Relaxed structures: CoNi4Si10

Biaxial strain was applied to CoNi4Si10 in the (001) plane. Positive strain is tensile. Indices refer to the conventional cell of the ordered crystal (Immm). On the cubic axes of the simpler crystal in which Co and Ni aren't told apart, (001) is of the type {110}. The atoms and the rest of the lattice relaxed, so that the only stress is the imposed one.

CoNi4Si10 (Immm), -2.4% biaxial strain in the (001) plane, relaxed in PBEsol (VASP):
{"group": "Immm", "cell": {"a": 3.709, "b": 5.212, "c": 19.388}, "sites": [["Co", "2c", 0, 0, 0.5], ["Ni", "4i", 0, 0, 0.1009], ["Ni", "4i", 0, 0, 0.2998], ["Si", "4g", 0, 0.247, 0], ["Si", "8l", 0, 0.2436, 0.4016], ["Si", "8l", 0, 0.2457, 0.1996]]}

CoNi4Si10 (Immm), -1.2% biaxial strain in the (001) plane, relaxed in PBEsol (VASP):
{"group": "Immm", "cell": {"a": 3.754, "b": 5.276, "c": 19.179}, "sites": [["Co", "2c", 0, 0, 0.5], ["Ni", "4i", 0, 0, 0.1007], ["Ni", "4i", 0, 0, 0.2997], ["Si", "4g", 0, 0.2497, 0], ["Si", "8l", 0, 0.2459, 0.4015], ["Si", "8l", 0, 0.2483, 0.1995]]}

CoNi4Si10 (Immm), +1.2% biaxial strain in the (001) plane, relaxed in PBEsol (VASP):
{"group": "Immm", "cell": {"a": 3.845, "b": 5.404, "c": 18.822}, "sites": [["Co", "2c", 0, 0, 0.5], ["Ni", "4i", 0, 0, 0.1004], ["Ni", "4i", 0, 0, 0.2996], ["Si", "4g", 0, 0.2554, 0], ["Si", "8l", 0, 0.2505, 0.4014], ["Si", "8l", 0, 0.2533, 0.1995]]}

CoNi4Si10 (Immm), +2.4% biaxial strain in the (001) plane, relaxed in PBEsol (VASP):
{"group": "Immm", "cell": {"a": 3.891, "b": 5.468, "c": 18.638}, "sites": [["Co", "2c", 0, 0, 0.5], ["Ni", "4i", 0, 0, 0.1003], ["Ni", "4i", 0, 0, 0.2996], ["Si", "4g", 0, 0.2588, 0], ["Si", "8l", 0, 0.2533, 0.4015], ["Si", "8l", 0, 0.2562, 0.1995]]}

CoNi4Si10 (Immm), +2.4% biaxial strain in the (001) plane, other dimensions held, relaxed in PBEsol (VASP):
{"group": "Immm", "cell": {"a": 3.891, "b": 5.468, "c": 18.995}, "sites": [["Co", "2c", 0, 0, 0.5], ["Ni", "4i", 0, 0, 0.1003], ["Ni", "4i", 0, 0, 0.2997], ["Si", "4g", 0, 0.2561, 0], ["Si", "8l", 0, 0.2506, 0.4015], ["Si", "8l", 0, 0.2535, 0.1995]]}
